Relaxed structures: TaMo3

In TaMo3, one Mo atom in 24 (site 1 of 4) was replaced by V, W or Pb. All runs used one cell of 32 atoms, in which the atoms and the lattice relaxed.

TaMo3 (P4/mmm), relaxed in r2SCAN:
{"group": "P4/mmm", "cell": {"a": 3.179, "c": 12.783}, "sites": [["Mo", "1c", 0.5, 0.5, 0], ["Mo", "1d", 0.5, 0.5, 0.5], ["Mo", "2g", 0, 0, 0.3767], ["Mo", "2h", 0.5, 0.5, 0.2562], ["Ta", "2g", 0, 0, 0.126]]}

TaMo3 (P4/mmm), relaxed in PBEsol:
{"group": "P4/mmm", "cell": {"a": 3.159, "c": 12.696}, "sites": [["Mo", "1a", 0, 0, 0], ["Mo", "1b", 0, 0, 0.5], ["Mo", "2g", 0, 0, 0.256], ["Mo", "2h", 0.5, 0.5, 0.3768], ["Ta", "2h", 0.5, 0.5, 0.1262]]}

TaMo3 (P4/mmm), relaxed in HSE06:
{"group": "P4/mmm", "cell": {"a": 3.166, "c": 12.744}, "sites": [["Mo", "1c", 0.5, 0.5, 0], ["Mo", "1d", 0.5, 0.5, 0.5], ["Mo", "2g", 0, 0, 0.3769], ["Mo", "2h", 0.5, 0.5, 0.2572], ["Ta", "2g", 0, 0, 0.126]]}

TaMo3 (P4/mmm), relaxed in HSE12s:
{"group": "P4/mmm", "cell": {"a": 3.162, "c": 12.73}, "sites": [["Mo", "1c", 0.5, 0.5, 0], ["Mo", "1d", 0.5, 0.5, 0.5], ["Mo", "2g", 0, 0, 0.377], ["Mo", "2h", 0.5, 0.5, 0.2575], ["Ta", "2g", 0, 0, 0.1261]]}

V substituting for Mo (site 1 of 4) in TaMo3 (P4/mmm), 1 in 24, relaxed in r2SCAN:
{"group": "I4/mmm", "cell": {"a": 6.35, "c": 25.529}, "sites": [["Mo", "2b", 0, 0, 0.5], ["Mo", "4c", 0, 0.5, 0], ["Mo", "4d", 0, 0.5, 0.25], ["Mo", "4e", 0, 0, 0.1275], ["Mo", "4e", 0, 0, 0.25], ["Mo", "4e", 0, 0, 0.3721], ["Mo", "8g", 0, 0.5, 0.1281], ["Mo", "16m", 0.2499, 0.2499, 0.3117], ["Ta", "16m", 0.2495, 0.2495, 0.0628], ["V", "2a", 0, 0, 0]]}

V substituting for Mo (site 1 of 4) in TaMo3 (P4/mmm), 1 in 24, relaxed in PBEsol:
{"group": "I4/mmm", "cell": {"a": 6.309, "c": 25.359}, "sites": [["Mo", "2a", 0, 0, 0], ["Mo", "4c", 0, 0.5, 0], ["Mo", "4d", 0, 0.5, 0.25], ["Mo", "4e", 0, 0, 0.1277], ["Mo", "4e", 0, 0, 0.25], ["Mo", "4e", 0, 0, 0.3726], ["Mo", "8g", 0, 0.5, 0.128], ["Mo", "16m", 0.2499, 0.2499, 0.1883], ["Ta", "16m", 0.2494, 0.2494, 0.4371], ["V", "2b", 0, 0, 0.5]]}

V substituting for Mo (site 1 of 4) in TaMo3 (P4/mmm), 1 in 24, relaxed in HSE06:
{"group": "I4/mmm", "cell": {"a": 6.323, "c": 25.45}, "sites": [["Mo", "2b", 0, 0, 0.5], ["Mo", "4c", 0, 0.5, 0], ["Mo", "4d", 0, 0.5, 0.25], ["Mo", "4e", 0, 0, 0.128], ["Mo", "4e", 0, 0, 0.25], ["Mo", "4e", 0, 0, 0.3716], ["Mo", "8g", 0, 0.5, 0.1286], ["Mo", "16m", 0.2499, 0.2499, 0.3116], ["Ta", "16m", 0.2495, 0.2495, 0.0628], ["V", "2a", 0, 0, 0]]}

V substituting for Mo (site 1 of 4) in TaMo3 (P4/mmm), 1 in 24, relaxed in HSE12s:
{"group": "I4/mmm", "cell": {"a": 6.314, "c": 25.425}, "sites": [["Mo", "2b", 0, 0, 0.5], ["Mo", "4c", 0, 0.5, 0], ["Mo", "4d", 0, 0.5, 0.25], ["Mo", "4e", 0, 0, 0.1283], ["Mo", "4e", 0, 0, 0.25], ["Mo", "4e", 0, 0, 0.3714], ["Mo", "8g", 0, 0.5, 0.1287], ["Mo", "16m", 0.2499, 0.2499, 0.3116], ["Ta", "16m", 0.2494, 0.2494, 0.0629], ["V", "2a", 0, 0, 0]]}

W substituting for Mo (site 1 of 4) in TaMo3 (P4/mmm), 1 in 24, relaxed in r2SCAN:
{"group": "I4/mmm", "cell": {"a": 6.361, "c": 25.57}, "sites": [["Mo", "2b", 0, 0, 0.5], ["Mo", "4c", 0, 0.5, 0], ["Mo", "4d", 0, 0.5, 0.25], ["Mo", "4e", 0, 0, 0.1279], ["Mo", "4e", 0, 0, 0.25], ["Mo", "4e", 0, 0, 0.3718], ["Mo", "8g", 0, 0.5, 0.1282], ["Mo", "16m", 0.25, 0.25, 0.1884], ["Ta", "16m", 0.2496, 0.2496, 0.4369], ["W", "2a", 0, 0, 0]]}

W substituting for Mo (site 1 of 4) in TaMo3 (P4/mmm), 1 in 24, relaxed in PBEsol:
{"group": "I4/mmm", "cell": {"a": 6.32, "c": 25.401}, "sites": [["Mo", "2a", 0, 0, 0], ["Mo", "4c", 0, 0.5, 0], ["Mo", "4d", 0, 0.5, 0.25], ["Mo", "4e", 0, 0, 0.1282], ["Mo", "4e", 0, 0, 0.25], ["Mo", "4e", 0, 0, 0.3721], ["Mo", "8g", 0, 0.5, 0.1281], ["Mo", "16m", 0.25, 0.25, 0.3116], ["Ta", "16m", 0.2496, 0.2496, 0.0633], ["W", "2b", 0, 0, 0.5]]}

W substituting for Mo (site 1 of 4) in TaMo3 (P4/mmm), 1 in 24, relaxed in HSE06:
{"group": "I4/mmm", "cell": {"a": 6.334, "c": 25.495}, "sites": [["Mo", "2b", 0, 0, 0.5], ["Mo", "4c", 0, 0.5, 0], ["Mo", "4d", 0, 0.5, 0.25], ["Mo", "4e", 0, 0, 0.1284], ["Mo", "4e", 0, 0, 0.25], ["Mo", "4e", 0, 0, 0.3713], ["Mo", "8g", 0, 0.5, 0.1287], ["Mo", "16m", 0.25, 0.25, 0.1885], ["Ta", "16m", 0.2494, 0.2494, 0.4368], ["W", "2a", 0, 0, 0]]}

W substituting for Mo (site 1 of 4) in TaMo3 (P4/mmm), 1 in 24, relaxed in HSE12s:
{"group": "I4/mmm", "cell": {"a": 6.326, "c": 25.466}, "sites": [["Mo", "2a", 0, 0, 0], ["Mo", "4c", 0, 0.5, 0], ["Mo", "4d", 0, 0.5, 0.25], ["Mo", "4e", 0, 0, 0.1289], ["Mo", "4e", 0, 0, 0.25], ["Mo", "4e", 0, 0, 0.3715], ["Mo", "8g", 0, 0.5, 0.1289], ["Mo", "16m", 0.25, 0.25, 0.3115], ["Ta", "16m", 0.2494, 0.2494, 0.0633], ["W", "2b", 0, 0, 0.5]]}

Pb substituting for Mo (site 1 of 4) in TaMo3 (P4/mmm), 1 in 24, relaxed in r2SCAN:
{"group": "I4/mmm", "cell": {"a": 6.383, "c": 25.748}, "sites": [["Mo", "2a", 0, 0, 0], ["Mo", "4c", 0, 0.5, 0], ["Mo", "4d", 0, 0.5, 0.25], ["Mo", "4e", 0, 0, 0.1301], ["Mo", "4e", 0, 0, 0.251], ["Mo", "4e", 0, 0, 0.3717], ["Mo", "8g", 0, 0.5, 0.129], ["Mo", "16m", 0.2499, 0.2499, 0.311], ["Pb", "2b", 0, 0, 0.5], ["Ta", "16m", 0.2437, 0.2437, 0.0657]]}

Pb substituting for Mo (site 1 of 4) in TaMo3 (P4/mmm), 1 in 24, relaxed in PBEsol:
{"group": "I4/mmm", "cell": {"a": 6.342, "c": 25.572}, "sites": [["Mo", "2a", 0, 0, 0], ["Mo", "4c", 0, 0.5, 0], ["Mo", "4d", 0, 0.5, 0.25], ["Mo", "4e", 0, 0, 0.1301], ["Mo", "4e", 0, 0, 0.251], ["Mo", "4e", 0, 0, 0.3716], ["Mo", "8g", 0, 0.5, 0.129], ["Mo", "16m", 0.2499, 0.2499, 0.1891], ["Pb", "2b", 0, 0, 0.5], ["Ta", "16m", 0.2437, 0.2437, 0.0658]]}

Pb substituting for Mo (site 1 of 4) in TaMo3 (P4/mmm), 1 in 24, relaxed in HSE06:
{"group": "I4/mmm", "cell": {"a": 6.356, "c": 25.673}, "sites": [["Mo", "2a", 0, 0, 0], ["Mo", "4c", 0, 0.5, 0], ["Mo", "4d", 0, 0.5, 0.25], ["Mo", "4e", 0, 0, 0.1305], ["Mo", "4e", 0, 0, 0.251], ["Mo", "4e", 0, 0, 0.3714], ["Mo", "8g", 0, 0.5, 0.1295], ["Mo", "16m", 0.2497, 0.2497, 0.3108], ["Pb", "2b", 0, 0, 0.5], ["Ta", "16m", 0.2438, 0.2438, 0.0657]]}

Pb substituting for Mo (site 1 of 4) in TaMo3 (P4/mmm), 1 in 24, relaxed in HSE12s:
{"group": "I4/mmm", "cell": {"a": 6.349, "c": 25.64}, "sites": [["Mo", "2a", 0, 0, 0], ["Mo", "4c", 0, 0.5, 0], ["Mo", "4d", 0, 0.5, 0.25], ["Mo", "4e", 0, 0, 0.1306], ["Mo", "4e", 0, 0, 0.2509], ["Mo", "4e", 0, 0, 0.3712], ["Mo", "8g", 0, 0.5, 0.1296], ["Mo", "16m", 0.2497, 0.2497, 0.3108], ["Pb", "2b", 0, 0, 0.5], ["Ta", "16m", 0.2437, 0.2437, 0.0657]]}
